Relaxed structures: MoWPt4Si6

Biaxial strain was applied to MoWPt4Si6 in the (001) plane. Positive strain is tensile. Indices refer to the conventional cell of the ordered crystal (Pm). The atoms and the rest of the lattice relaxed, so that the only stress is the imposed one.

MoWPt4Si6 (Pm), -1% biaxial strain in the (001) plane, relaxed in r2SCAN (VASP):
{"group": "Pm", "cell": {"a": 5.445, "b": 3.464, "c": 9.264, "beta": 90.04}, "sites": [["Mo", "1a", 0.4995, 0, 0.1053], ["Pt", "1a", 0.5005, 0, 0.786], ["Pt", "1a", 0.9999, 0, 0.2142], ["Pt", "1b", 0.4985, 0.5, 0.53], ["Pt", "1b", 0.9986, 0.5, 0.47], ["Si", "1a", 0.1562, 0, 0.6269], ["Si", "1a", 0.6564, 0, 0.3731], ["Si", "1b", 0.3165, 0.5, 0.279], ["Si", "1b", 0.3296, 0.5, 0.9356], ["Si", "1b", 0.8179, 0.5, 0.7206], ["Si", "1b", 0.8273, 0.5, 0.0649], ["W", "1a", 0, 0, 0.8945]]}

MoWPt4Si6 (Pm), -1% biaxial strain in the (001) plane, relaxed in PBEsol (VASP):
{"group": "Pm", "cell": {"a": 5.413, "b": 3.464, "c": 9.208, "beta": 90.01}, "sites": [["Mo", "1a", 0.5006, 0, 0.1054], ["Pt", "1a", 0.0019, 0, 0.2132], ["Pt", "1a", 0.5023, 0, 0.7869], ["Pt", "1b", 0.4943, 0.5, 0.5325], ["Pt", "1b", 0.9945, 0.5, 0.4673], ["Si", "1a", 0.1571, 0, 0.6254], ["Si", "1a", 0.6571, 0, 0.3744], ["Si", "1b", 0.3173, 0.5, 0.2784], ["Si", "1b", 0.3298, 0.5, 0.9364], ["Si", "1b", 0.8183, 0.5, 0.7208], ["Si", "1b", 0.827, 0.5, 0.0646], ["W", "1a", 0.0007, 0, 0.8945]]}

MoWPt4Si6 (Pm), -2% biaxial strain in the (001) plane, relaxed in r2SCAN (VASP):
{"group": "Pm", "cell": {"a": 5.39, "b": 3.429, "c": 9.34, "beta": 90.02}, "sites": [["Mo", "1a", 0.4995, 0, 0.1057], ["Pt", "1a", 0.0002, 0, 0.2137], ["Pt", "1a", 0.5007, 0, 0.7865], ["Pt", "1b", 0.4967, 0.5, 0.5302], ["Pt", "1b", 0.9968, 0.5, 0.4699], ["Si", "1a", 0.1566, 0, 0.6275], ["Si", "1a", 0.6567, 0, 0.3724], ["Si", "1b", 0.3171, 0.5, 0.2798], ["Si", "1b", 0.3305, 0.5, 0.9367], ["Si", "1b", 0.8183, 0.5, 0.7197], ["Si", "1b", 0.8282, 0.5, 0.064], ["W", "1a", 0.9998, 0, 0.8939]]}

MoWPt4Si6 (Pm), -2% biaxial strain in the (001) plane, relaxed in PBEsol (VASP):
{"group": "Pm", "cell": {"a": 5.358, "b": 3.429, "c": 9.286, "beta": 90.0}, "sites": [["Mo", "1a", 0.4996, 0, 0.1058], ["Pt", "1a", 0.4978, 0, 0.7875], ["Pt", "1a", 0.9981, 0, 0.2127], ["Pt", "1b", 0.0069, 0.5, 0.4672], ["Pt", "1b", 0.5071, 0.5, 0.5326], ["Si", "1a", 0.3427, 0, 0.3736], ["Si", "1a", 0.8426, 0, 0.6261], ["Si", "1b", 0.172, 0.5, 0.0636], ["Si", "1b", 0.1813, 0.5, 0.72], ["Si", "1b", 0.6692, 0.5, 0.9376], ["Si", "1b", 0.6822, 0.5, 0.2792], ["W", "1a", 0.9996, 0, 0.894]]}

MoWPt4Si6 (Pm), -3% biaxial strain in the (001) plane, relaxed in r2SCAN (VASP):
{"group": "Pm", "cell": {"a": 5.335, "b": 3.394, "c": 9.422, "beta": 90.0}, "sites": [["Mo", "1a", 0.4993, 0, 0.1061], ["Pt", "1a", 0.0002, 0, 0.2134], ["Pt", "1a", 0.5006, 0, 0.7869], ["Pt", "1b", 0.4951, 0.5, 0.5303], ["Pt", "1b", 0.9953, 0.5, 0.4697], ["Si", "1a", 0.1569, 0, 0.6282], ["Si", "1a", 0.6569, 0, 0.3718], ["Si", "1b", 0.3176, 0.5, 0.2806], ["Si", "1b", 0.3317, 0.5, 0.9377], ["Si", "1b", 0.8186, 0.5, 0.7188], ["Si", "1b", 0.8294, 0.5, 0.0631], ["W", "1a", 0.9994, 0, 0.8933]]}

MoWPt4Si6 (Pm), -3% biaxial strain in the (001) plane, relaxed in PBEsol (VASP):
{"group": "Pm", "cell": {"a": 5.303, "b": 3.394, "c": 9.372, "beta": 90.02}, "sites": [["Mo", "1a", 0.4999, 0, 0.1063], ["Pt", "1a", 0.4981, 0, 0.7879], ["Pt", "1a", 0.9983, 0, 0.2124], ["Pt", "1b", 0.0079, 0.5, 0.4672], ["Pt", "1b", 0.5082, 0.5, 0.5327], ["Si", "1a", 0.3425, 0, 0.3729], ["Si", "1a", 0.8424, 0, 0.6269], ["Si", "1b", 0.1708, 0.5, 0.0627], ["Si", "1b", 0.1811, 0.5, 0.7191], ["Si", "1b", 0.668, 0.5, 0.9387], ["Si", "1b", 0.6817, 0.5, 0.28], ["W", "1a", 0.0001, 0, 0.8933]]}

MoWPt4Si6 (Pm), -3% biaxial strain in the (001) plane, other dimensions held, relaxed in r2SCAN (VASP):
{"group": "Pm", "cell": {"a": 5.335, "b": 3.394, "c": 9.195, "beta": 90.05}, "sites": [["Mo", "1a", 0.5005, 0, 0.1057], ["Pt", "1a", 0.002, 0, 0.2137], ["Pt", "1a", 0.5025, 0, 0.7865], ["Pt", "1b", 0.4925, 0.5, 0.532], ["Pt", "1b", 0.9926, 0.5, 0.4679], ["Si", "1a", 0.1555, 0, 0.627], ["Si", "1a", 0.6556, 0, 0.3728], ["Si", "1b", 0.3193, 0.5, 0.2799], ["Si", "1b", 0.3309, 0.5, 0.9373], ["Si", "1b", 0.8204, 0.5, 0.7195], ["Si", "1b", 0.828, 0.5, 0.0635], ["W", "1a", 0.0011, 0, 0.8942]]}

MoWPt4Si6 (Pm), -3% biaxial strain in the (001) plane, other dimensions held, relaxed in PBEsol (VASP):
{"group": "Pm", "cell": {"a": 5.303, "b": 3.394, "c": 9.136, "beta": 90.03}, "sites": [["Mo", "1a", 0.5014, 0, 0.1058], ["Pt", "1a", 0.0037, 0, 0.2129], ["Pt", "1a", 0.504, 0, 0.7873], ["Pt", "1b", 0.4894, 0.5, 0.5342], ["Pt", "1b", 0.9895, 0.5, 0.4656], ["Si", "1a", 0.1559, 0, 0.6257], ["Si", "1a", 0.6558, 0, 0.3739], ["Si", "1b", 0.3201, 0.5, 0.2793], ["Si", "1b", 0.3311, 0.5, 0.938], ["Si", "1b", 0.8209, 0.5, 0.7198], ["Si", "1b", 0.8276, 0.5, 0.0634], ["W", "1a", 0.0016, 0, 0.8942]]}
